Relaxed structures: PtNiGe2

Films of PtNiGe2 with (100) faces were cut to different thicknesses. Each has the bulk's composition, and bare surfaces. Indices refer to the conventional cell of the ordered crystal (Pmn21). The in-plane lattice was held at the bulk's, and all atoms relaxed.

PtNiGe2 (Pmn21), relaxed in PBEsol (Quantum ESPRESSO):
{"group": "Pmn2_1", "cell": {"a": 3.598, "b": 5.501, "c": 5.95}, "sites": [["Ge", "2a", 0, 0.4399, 0.0893], ["Ge", "2a", 0, 0.9272, 0.4081], ["Ni", "2a", 0, 0.2515, 0.6902], ["Pt", "2a", 0, 0.7585, 0.8124]]}

The (100) surface of PtNiGe2 (Pmn21), 5.4 Å film, relaxed in PBEsol (Quantum ESPRESSO):
12
Lattice="5.503 0 0 0 5.9508 0 0 0 16.6155" pbc="T T F"
Ge 2.318 2.623 6.504
Ge 5.145 0.456 6.561
Pt 4.222 4.104 6.59
Ni 1.414 4.785 6.867
Pt 1.365 1.137 8.308
Ni 4.077 1.775 8.308
Ge 0.296 3.39 8.308
Ge 3.162 5.467 8.308
Ni 1.414 4.785 9.749
Pt 4.222 4.104 10.025
Ge 5.145 0.456 10.054
Ge 2.318 2.623 10.112

The (100) surface of PtNiGe2 (Pmn21), 7.2 Å film, relaxed in PBEsol (Quantum ESPRESSO):
16
Lattice="5.503 0 0 0 5.9508 0 0 0 18.4232" pbc="T T F"
Ge 2.25 2.64 6.397
Ge 5.026 0.46 6.502
Pt 4.186 4.086 6.661
Ni 1.359 4.778 6.831
Pt 1.33 1.15 8.168
Ni 4.078 1.795 8.28
Ge 0.31 3.473 8.413
Ge 3.075 5.42 8.367
Ge 5.193 0.497 10.01
Ge 2.428 2.445 10.056
Ni 1.425 4.77 10.143
Pt 4.173 4.125 10.255
Ni 4.144 1.803 11.592
Pt 1.317 1.11 11.762
Ge 0.477 3.436 11.921
Ge 3.253 5.616 12.026
